Relaxed structures: Pt2B

The crystal structure of Pt2B was changed from Pnnm to P63/mmc or Fm-3m. The composition was held, and the atoms and the lattice relaxed within each structure's symmetry.

Pt2B (Pnnm), relaxed in LDA (GPAW):
{"group": "Pnnm", "cell": {"a": 4.194, "b": 5.552, "c": 3.242}, "sites": [["B", "2a", 0, 0, 0], ["Pt", "4g", 0.2496, 0.8359, 0.5]]}

Pt2B (Pnnm), relaxed in MS-B86bl (VASP):
{"group": "Pnnm", "cell": {"a": 4.196, "b": 5.625, "c": 3.279}, "sites": [["B", "2a", 0, 0, 0], ["Pt", "4g", 0.2493, 0.8355, 0.5]]}

Pt2B (P63/mmc), relaxed in MS-B86bl (VASP):
{"group": "P6_3/mmc", "cell": {"a": 2.898, "c": 10.349}, "sites": [["B", "2c", "1/3", "2/3", 0.25], ["Pt", "4f", "1/3", "2/3", 0.6153]]}

Pt2B (Fm-3m), relaxed in r2SCAN (our DFT code):
{"group": "Fm-3m", "cell": {"a": 5.372}, "sites": [["B", "4a", 0, 0, 0], ["Pt", "8c", 0.25, 0.25, 0.25]]}

Pt2B (Fm-3m), relaxed in PBEsol (our DFT code):
{"group": "Fm-3m", "cell": {"a": 5.348}, "sites": [["B", "4a", 0, 0, 0], ["Pt", "8c", 0.25, 0.25, 0.25]]}

Pt2B (Fm-3m), relaxed in LDA (GPAW):
{"group": "Fm-3m", "cell": {"a": 5.31}, "sites": [["B", "4a", 0, 0, 0], ["Pt", "8c", 0.25, 0.25, 0.25]]}

Pt2B (Fm-3m), relaxed in MS-B86bl (VASP):
{"group": "Fm-3m", "cell": {"a": 5.343}, "sites": [["B", "4a", 0, 0, 0], ["Pt", "8c", 0.25, 0.25, 0.25]]}
